Crystal record: Fe2Pt2CoNi2 (C2/m)

Fe2Pt2CoNi2 was built from Fe2Pt2PdNi2 (C2/m) by replacing Pd by Co.

How was it computed?
We optimised the atoms and lattice with plane-wave PBEsol in VASP, keeping the symmetry. For comparison we relaxed it with the machine-learned potential PET-OMat-S.

Computing times, on virtual CPUs of a shared Intel Xeon server
Method | k-points | One run
PBEsol (VASP) | 10×10×6 | not given
PET-OMat-S | n/a | under 1 s on 1 CPU
PBEsol+DMFT (w2dynamics) | 10×10×6 | 9.5 min on 16 CPUs
One run is the wall time to compute the 7-atom cell from scratch, at fixed geometry with those k-points, plus any analysis of its bands, orbitals and charges, which differs between methods. DMFT's k-points and times are for primitive cells, which can have fewer atoms, and one run covers its bands and all the iterations of its loop.

The density of states is a broadened average over interpolated bands, and can be 20% or more from the value at the Fermi level itself. Bulk Fe2Pt2CoNi2 was computed with parallel spins. At its relaxed geometry under PBEsol, the lower of two antiparallel starts ends about 25 meV per magnetic atom higher, and no other order was tried.

Where are the atoms?
data_Fe2Pt2CoNi2
_symmetry_space_group_name_H-M 'C2/m'
_symmetry_Int_Tables_number 12
_cell_length_a 8.155
_cell_length_b 3.647
_cell_length_c 5.772
_cell_angle_alpha 90
_cell_angle_beta 97.77
_cell_angle_gamma 90
loop_
_atom_site_label
_atom_site_fract_x
_atom_site_fract_y
_atom_site_fract_z
Fe1 0.1428 0 0.4167
Ni1 0.7134 0 0.1418
Co1 0 0 0
Pt1 0.426 0 0.2784

What is known of its stability?
At 0 K, PET-OMat-S finds no imaginary vibration in a supercell of 56 atoms.

What does the calculation predict?
Property | PBEsol | PET-OMat-S
Formation energy (eV/atom) | −0.104 | −0.120
Spin moment per atom (μB) | 1.34 | n/a
Volume per atom (Å³) | 12.15 | 11.98
Bulk modulus (GPa) | n/a | 159
Density of states at E_F (states/eV per atom) | 0.93 | n/a

It has no band gap in PBEsol, and the states at the Fermi level are mainly Fe d, Ni d and Co d. Dynamical mean-field theory (PBEsol+DMFT in w2dynamics; U = 7.3 eV and J = 0.88 eV on Co d; U = 6.6 eV and J = 0.82 eV on Fe d; U = 8.5 eV and J = 0.93 eV on Ni d) describes the paramagnet at 600 K. Such results depend on U and J. The paramagnet is a bad metal, in which d electrons of Fe scatter too strongly to form quasiparticles, so it has no mass enhancement. It has unscreened d moments of up to 2.4 μB.